Mn3PF12 (Im-3m)

The starting structure is that of Cu3AsF12 (Im-3m), with Cu replaced by Mn, and As replaced by P.

VASP relaxed the atoms and the lattice in PBE+U, with PBE PAW potentials (F, P, Mn_pv), a 520 eV cutoff, Gaussian smearing of 0.05 eV, U = 3.9 eV on Mn d and 4×4×4 k-points along the computed cell's own vectors. r2SCAN was run once at that geometry, with no U, from the same starting spins. The spins are collinear and spin–orbit coupling is left out, so no moment has an orbital part. An atom's moment is the part within a sphere round it, so the atoms' moments needn't add up to the cell's. In a test, such moments on V to Ni lay typically 0.2 to 0.4 μB from measured ordered moments. In a test, a search of spin orders like the one below ended with antiparallel spins for three in four known antiferromagnets, and with parallel ones for seven in eight ferromagnets.

Computing times, on virtual CPUs of a shared Intel Xeon server
Method | k-points | Work | Runs | Total CPU time
PBE+U (VASP) | 4×4×4 | 1 cell of 16 atoms, relaxed | 4 | 62 min
r2SCAN (VASP) | 4×4×4 | 1 cell of 16 atoms, fixed geometry | 1 | 22 min
A total includes any relaxation, mostly from another method's geometry, and further runs for band edges, spin states, other properties or references, whose cells and meshes can differ.

In a metal, r2SCAN tends to overstate moments. The PBE+U formation energy is against the pure elements, each relaxed by the same method but with no U on Mn. It includes the fitted corrections of Wang et al. (2021) that the Materials Project uses: −0.462 eV for each F and −1.668 eV for each Mn. In a test on known compounds, such values lay typically 0.05 eV per atom from measured enthalpies, and over 0.18 in one case of ten. It doesn't show whether the crystal is stable against other compounds.

The crystal is cubic, Im-3m (No. 229), with a = 7.946 Å. These and the sites are of the conventional cell, and the computed one has 16 atoms.

Element | Site | Position | Spin moment in PBE+U (μB) | Spin moment in r2SCAN (μB)
F | 12d | 0, 1/4, 1/2 | 0.00 | 0.04
F | 12e | 0, 0, 0.2056 | 0.01 | 0.01
P | 2a | 0, 0, 0 | 0.02 | 0.02
Mn | 6b | 0, 0, 1/2 | 4.46 | 4.38

Property | Method and value
Net spin moment of the 16-atom cell | PBE+U gives 14.00 μB, r2SCAN gives 14.00 μB
Formation energy | PBE+U gives −2.902 eV/atom
Volume | PBE+U gives 15.68 Å³ per atom

In PBE+U the state given has parallel spins, and no gap or one of under 0.1 eV. Its spins started with sizes of 5 μB on Mn. The crystal was first relaxed from a start with parallel spins, and one other pattern of signs was then tried at that geometry. The first state is the one given. The other had antiparallel spins that don't cancel, with a net moment of 4.50 μB for this cell, and lay 116 meV per atom of Mn above it. An order that wasn't tried may lie lower. The relaxation kept the symmetry of the atoms and their starting spins. Any distortions of under 0.02 Å were then averaged out.